Relaxed structures: ZnTe

A uniaxial stress strained ZnTe along [110]. Positive strain is tensile. The atoms and the rest of the lattice relaxed, so that the only stress is the imposed one.

ZnTe (F-43m), -2.4% uniaxial strain along [110], relaxed in r2SCAN (VASP):
{"group": "Imm2", "cell": {"a": 4.218, "b": 4.322, "c": 6.191}, "sites": [["Te", "2b", 0, 0.5, 0.2481], ["Zn", "2a", 0, 0, 0.0019]]}

ZnTe (F-43m), -2.4% uniaxial strain along [110], relaxed in PBEsol (Quantum ESPRESSO):
{"group": "Imm2", "cell": {"a": 4.188, "b": 4.293, "c": 6.146}, "sites": [["Te", "2b", 0, 0.5, 0.2478], ["Zn", "2a", 0, 0, 0.0022]]}

ZnTe (F-43m), -2.4% uniaxial strain along [110], relaxed in SG4 (VASP):
{"group": "Imm2", "cell": {"a": 4.184, "b": 4.29, "c": 6.144}, "sites": [["Te", "2b", 0, 0.5, 0.2478], ["Zn", "2a", 0, 0, 0.0022]]}

ZnTe (F-43m), -1.2% uniaxial strain along [110], relaxed in r2SCAN (VASP):
{"group": "Imm2", "cell": {"a": 4.27, "b": 4.321, "c": 6.153}, "sites": [["Te", "2b", 0, 0.5, 0.2491], ["Zn", "2a", 0, 0, 0.0009]]}

ZnTe (F-43m), -1.2% uniaxial strain along [110], relaxed in PBEsol (Quantum ESPRESSO):
{"group": "Imm2", "cell": {"a": 4.239, "b": 4.292, "c": 6.107}, "sites": [["Te", "2b", 0, 0.5, 0.2489], ["Zn", "2a", 0, 0, 0.0011]]}

ZnTe (F-43m), -1.2% uniaxial strain along [110], relaxed in SG4 (VASP):
{"group": "Imm2", "cell": {"a": 4.236, "b": 4.289, "c": 6.104}, "sites": [["Te", "2b", 0, 0.5, 0.2489], ["Zn", "2a", 0, 0, 0.0011]]}

ZnTe (F-43m), +1.2% uniaxial strain along [110], relaxed in r2SCAN (VASP):
{"group": "Imm2", "cell": {"a": 4.322, "b": 4.374, "c": 6.071}, "sites": [["Te", "2b", 0, 0.5, 0.751], ["Zn", "2a", 0, 0, 0.999]]}

ZnTe (F-43m), +1.2% uniaxial strain along [110], relaxed in PBEsol (Quantum ESPRESSO):
{"group": "Imm2", "cell": {"a": 4.289, "b": 4.342, "c": 6.026}, "sites": [["Te", "2b", 0, 0.5, 0.7511], ["Zn", "2a", 0, 0, 0.9989]]}

ZnTe (F-43m), +1.2% uniaxial strain along [110], relaxed in SG4 (VASP):
{"group": "Imm2", "cell": {"a": 4.286, "b": 4.339, "c": 6.022}, "sites": [["Te", "2b", 0, 0.5, 0.2489], ["Zn", "2a", 0, 0, 0.0011]]}

ZnTe (F-43m), +2.4% uniaxial strain along [110], relaxed in r2SCAN (VASP):
{"group": "Imm2", "cell": {"a": 4.322, "b": 4.426, "c": 6.032}, "sites": [["Te", "2b", 0, 0.5, 0.7519], ["Zn", "2a", 0, 0, 0.9981]]}

ZnTe (F-43m), +2.4% uniaxial strain along [110], relaxed in PBEsol (Quantum ESPRESSO):
{"group": "Imm2", "cell": {"a": 4.289, "b": 4.393, "c": 5.985}, "sites": [["Te", "2b", 0, 0.5, 0.752], ["Zn", "2a", 0, 0, 0.998]]}

ZnTe (F-43m), +2.4% uniaxial strain along [110], relaxed in SG4 (VASP):
{"group": "Imm2", "cell": {"a": 4.286, "b": 4.39, "c": 5.98}, "sites": [["Te", "2b", 0, 0.5, 0.7521], ["Zn", "2a", 0, 0, 0.9979]]}

ZnTe (F-43m), +2.4% uniaxial strain along [110], other dimensions held, relaxed in r2SCAN (VASP):
{"group": "Imm2", "cell": {"a": 4.322, "b": 4.426, "c": 6.112}, "sites": [["Te", "2b", 0, 0.5, 0.2482], ["Zn", "2a", 0, 0, 0.0018]]}

ZnTe (F-43m), +2.4% uniaxial strain along [110], other dimensions held, relaxed in PBEsol (Quantum ESPRESSO):
{"group": "Imm2", "cell": {"a": 4.29, "b": 4.393, "c": 6.068}, "sites": [["Te", "2b", 0, 0.5, 0.7519], ["Zn", "2a", 0, 0, 0.9981]]}

ZnTe (F-43m), +2.4% uniaxial strain along [110], other dimensions held, relaxed in SG4 (VASP):
{"group": "Imm2", "cell": {"a": 4.287, "b": 4.39, "c": 6.063}, "sites": [["Te", "2b", 0, 0.5, 0.752], ["Zn", "2a", 0, 0, 0.998]]}
